Relaxed structures: Rh3Zn2Sb

A uniaxial stress strained Rh3Zn2Sb along [11-20]. Positive strain is tensile. Indices refer to the conventional cell of the ordered crystal (P-3m1). The atoms and the rest of the lattice relaxed, so that the only stress is the imposed one.

Rh3Zn2Sb (P-3m1), relaxed in BEEF-vdW (VASP):
{"group": "P-3m1", "cell": {"a": 4.41, "c": 5.401}, "sites": [["Rh", "1a", 0, 0, 0], ["Rh", "2d", "1/3", "2/3", 0.3417], ["Sb", "1b", 0, 0, 0.5], ["Zn", "2d", "1/3", "2/3", 0.8574]]}

Rh3Zn2Sb (P-3m1), +1% uniaxial strain along [11-20], relaxed in r2SCAN (our DFT code):
{"group": "C2/m", "cell": {"a": 7.485, "b": 4.387, "c": 5.318, "beta": 90.51}, "sites": [["Rh", "2a", 0, 0, 0], ["Rh", "4i", 0.1666, 0.5, 0.6584], ["Sb", "2c", 0, 0, 0.5], ["Zn", "4i", 0.1661, 0.5, 0.1411]]}

Rh3Zn2Sb (P-3m1), +1% uniaxial strain along [11-20], relaxed in PBEsol (our DFT code):
{"group": "C2/m", "cell": {"a": 7.454, "b": 4.369, "c": 5.295, "beta": 90.53}, "sites": [["Rh", "2a", 0, 0, 0], ["Rh", "4i", 0.1666, 0.5, 0.6596], ["Sb", "2c", 0, 0, 0.5], ["Zn", "4i", 0.166, 0.5, 0.1432]]}

Rh3Zn2Sb (P-3m1), +1% uniaxial strain along [11-20], relaxed in HSE06 (our DFT code):
{"group": "C2/m", "cell": {"a": 7.496, "b": 4.387, "c": 5.292, "beta": 90.22}, "sites": [["Rh", "2a", 0, 0, 0], ["Rh", "4i", 0.1666, 0.5, 0.6559], ["Sb", "2c", 0, 0, 0.5], ["Zn", "4i", 0.1661, 0.5, 0.142]]}

Rh3Zn2Sb (P-3m1), +2% uniaxial strain along [11-20], relaxed in r2SCAN (our DFT code):
{"group": "C2/m", "cell": {"a": 7.456, "b": 4.43, "c": 5.306, "beta": 90.76}, "sites": [["Rh", "2a", 0, 0, 0], ["Rh", "4i", 0.1664, 0.5, 0.6577], ["Sb", "2c", 0, 0, 0.5], ["Zn", "4i", 0.1655, 0.5, 0.1409]]}

Rh3Zn2Sb (P-3m1), +2% uniaxial strain along [11-20], relaxed in PBEsol (our DFT code):
{"group": "C2/m", "cell": {"a": 7.424, "b": 4.413, "c": 5.284, "beta": 90.82}, "sites": [["Rh", "2a", 0, 0, 0], ["Rh", "4i", 0.1665, 0.5, 0.6589], ["Sb", "2c", 0, 0, 0.5], ["Zn", "4i", 0.1654, 0.5, 0.143]]}

Rh3Zn2Sb (P-3m1), +2% uniaxial strain along [11-20], relaxed in HSE06 (our DFT code):
{"group": "C2/m", "cell": {"a": 7.472, "b": 4.43, "c": 5.28, "beta": 90.32}, "sites": [["Rh", "2a", 0, 0, 0], ["Rh", "4i", 0.1665, 0.5, 0.6555], ["Sb", "2c", 0, 0, 0.5], ["Zn", "4i", 0.1656, 0.5, 0.142]]}

Rh3Zn2Sb (P-3m1), +3% uniaxial strain along [11-20], relaxed in r2SCAN (our DFT code):
{"group": "C2/m", "cell": {"a": 7.431, "b": 4.473, "c": 5.295, "beta": 90.93}, "sites": [["Rh", "2a", 0, 0, 0], ["Rh", "4i", 0.1663, 0.5, 0.6571], ["Sb", "2c", 0, 0, 0.5], ["Zn", "4i", 0.165, 0.5, 0.1408]]}

Rh3Zn2Sb (P-3m1), +3% uniaxial strain along [11-20], relaxed in PBEsol (our DFT code):
{"group": "C2/m", "cell": {"a": 7.398, "b": 4.456, "c": 5.273, "beta": 91.01}, "sites": [["Rh", "2a", 0, 0, 0], ["Rh", "4i", 0.1663, 0.5, 0.6583], ["Sb", "2c", 0, 0, 0.5], ["Zn", "4i", 0.1649, 0.5, 0.1429]]}

Rh3Zn2Sb (P-3m1), +3% uniaxial strain along [11-20], relaxed in BEEF-vdW (VASP):
{"group": "C2/m", "cell": {"a": 7.549, "b": 4.543, "c": 5.367, "beta": 90.86}, "sites": [["Rh", "2a", 0, 0, 0], ["Rh", "4i", 0.1665, 0.5, 0.6566], ["Sb", "2c", 0, 0, 0.5], ["Zn", "4i", 0.1649, 0.5, 0.1424]]}

Rh3Zn2Sb (P-3m1), +3% uniaxial strain along [11-20], relaxed in r2SCAN+SOC (our DFT code):
{"group": "C2/m", "cell": {"a": 7.43, "b": 4.474, "c": 5.296, "beta": 90.97}, "sites": [["Rh", "2a", 0, 0, 0], ["Rh", "4i", 0.1663, 0.5, 0.6571], ["Sb", "2c", 0, 0, 0.5], ["Zn", "4i", 0.1649, 0.5, 0.1407]]}

Rh3Zn2Sb (P-3m1), +3% uniaxial strain along [11-20], relaxed in HSE06 (our DFT code):
{"group": "C2/m", "cell": {"a": 7.45, "b": 4.474, "c": 5.269, "beta": 90.41}, "sites": [["Rh", "2a", 0, 0, 0], ["Rh", "4i", 0.1665, 0.5, 0.655], ["Sb", "2c", 0, 0, 0.5], ["Zn", "4i", 0.1651, 0.5, 0.142]]}

Rh3Zn2Sb (P-3m1), +3% uniaxial strain along [11-20], other dimensions held, relaxed in r2SCAN (our DFT code):
{"group": "C2/m", "cell": {"a": 7.523, "b": 4.473, "c": 5.329, "beta": 90.0}, "sites": [["Rh", "2a", 0, 0, 0], ["Rh", "4i", 0.1659, 0.5, 0.6566], ["Sb", "2c", 0, 0, 0.5], ["Zn", "4i", 0.1654, 0.5, 0.1397]]}

Rh3Zn2Sb (P-3m1), +3% uniaxial strain along [11-20], other dimensions held, relaxed in PBEsol (our DFT code):
{"group": "C2/m", "cell": {"a": 7.493, "b": 4.456, "c": 5.305, "beta": 90.0}, "sites": [["Rh", "2a", 0, 0, 0], ["Rh", "4i", 0.1658, 0.5, 0.6576], ["Sb", "2c", 0, 0, 0.5], ["Zn", "4i", 0.1655, 0.5, 0.1419]]}

Rh3Zn2Sb (P-3m1), +3% uniaxial strain along [11-20], other dimensions held, relaxed in HSE06 (our DFT code):
{"group": "C2/m", "cell": {"a": 7.523, "b": 4.474, "c": 5.304, "beta": 90.0}, "sites": [["Rh", "2a", 0, 0, 0], ["Rh", "4i", 0.1664, 0.5, 0.6544], ["Sb", "2c", 0, 0, 0.5], ["Zn", "4i", 0.1655, 0.5, 0.1409]]}
